Computed properties of HfTiNO (R3m)

The starting structure is that of TiN (Fm-3m), with 1/2 of the Ti replaced by Hf and 1/2 of the N replaced by O in one ordered arrangement.

How was it computed?
PBEsol: plane-wave DFT (Quantum ESPRESSO), gave the structure
MACE-MPA-0: machine-learned potential, relaxed for itself

Computing times, on virtual CPUs of a shared server
Method | k-points | One run
PBEsol (Quantum ESPRESSO) | 13×13×13 | 56 s on 6 CPUs
MACE-MPA-0 | n/a | under 1 s on 1 CPU
One run is the wall time to compute the 4-atom cell from scratch, at fixed geometry with those k-points, plus any analysis of its bands, orbitals and charges, which differs between methods.

The density of states is a broadened average over interpolated bands, and can be 20% or more from the value at the Fermi level itself.

Where are the atoms?
Trigonal, R3m (No. 160, hexagonal axes), with a = 3.106 Å, c = 15.150 Å
N 3a (0, 0, 0.2546)
O 3a (0, 0, 0.7485)
Ti 3a (0, 0, 0.9901)
Hf 3a (0, 0, 0.5068)

What is known of its stability?
At 0 K, MACE-MPA-0 finds no imaginary vibration in a supercell of 16 atoms.

What does the calculation predict?
Method | Formation energy (eV/atom) | Bulk modulus (GPa) | Density of states within 0.4 eV of E_F (states/eV per atom)
PBEsol | −2.223 | n/a | 0.41
MACE-MPA-0 | −2.154 | 204 | n/a